Relaxed structures: HfN

In HfN, one Hf atom in 16 was replaced by Rh, Ce or Gd. All runs used one cell of 32 atoms, in which the atoms and the lattice relaxed.

Rh substituting for Hf in HfN (Fm-3m), 1 in 16, spin-polarized, relaxed in PBEsol:
{"group": "Im-3m", "cell": {"a": 9.007}, "sites": [["Hf", "6b", 0, 0, 0.5], ["Hf", "24h", 0, 0.2493, 0.2493], ["N", "8c", 0.25, 0.25, 0.25], ["N", "12d", 0, 0.25, 0.5], ["N", "12e", 0, 0, 0.2586], ["Rh", "2a", 0, 0, 0]]}

Rh substituting for Hf in HfN (Fm-3m), 1 in 16, spin-polarized, relaxed in r2SCAN:
{"group": "Im-3m", "cell": {"a": 9.058}, "sites": [["Hf", "6b", 0, 0, 0.5], ["Hf", "24h", 0, 0.2498, 0.2498], ["N", "8c", 0.25, 0.25, 0.25], ["N", "12d", 0, 0.25, 0.5], ["N", "12e", 0, 0, 0.2589], ["Rh", "2a", 0, 0, 0]]}

Ce substituting for Hf in HfN (Fm-3m), 1 in 16, relaxed in PBEsol:
{"group": "Im-3m", "cell": {"a": 9.065}, "sites": [["Ce", "2a", 0, 0, 0], ["Hf", "6b", 0, 0, 0.5], ["Hf", "24h", 0, 0.2502, 0.2502], ["N", "8c", 0.25, 0.25, 0.25], ["N", "12d", 0, 0.25, 0.5], ["N", "12e", 0, 0, 0.2605]]}

Ce substituting for Hf in HfN (Fm-3m), 1 in 16, relaxed in r2SCAN:
{"group": "Im-3m", "cell": {"a": 9.116}, "sites": [["Ce", "2a", 0, 0, 0], ["Hf", "6b", 0, 0, 0.5], ["Hf", "24h", 0, 0.2494, 0.2494], ["N", "8c", 0.25, 0.25, 0.25], ["N", "12d", 0, 0.25, 0.5], ["N", "12e", 0, 0, 0.2622]]}

Gd substituting for Hf in HfN (Fm-3m), 1 in 16, spin-polarized, relaxed in PBEsol:
{"group": "Im-3m", "cell": {"a": 9.047}, "sites": [["Gd", "2a", 0, 0, 0], ["Hf", "6b", 0, 0, 0.5], ["Hf", "24h", 0, 0.2506, 0.2506], ["N", "8c", 0.25, 0.25, 0.25], ["N", "12d", 0, 0.25, 0.5], ["N", "12e", 0, 0, 0.2582]]}

Gd substituting for Hf in HfN (Fm-3m), 1 in 16, spin-polarized, relaxed in r2SCAN:
{"group": "Im-3m", "cell": {"a": 9.099}, "sites": [["Gd", "2a", 0, 0, 0], ["Hf", "6b", 0, 0, 0.5], ["Hf", "24h", 0, 0.2507, 0.2507], ["N", "8c", 0.25, 0.25, 0.25], ["N", "12d", 0, 0.25, 0.5], ["N", "12e", 0, 0, 0.2591]]}
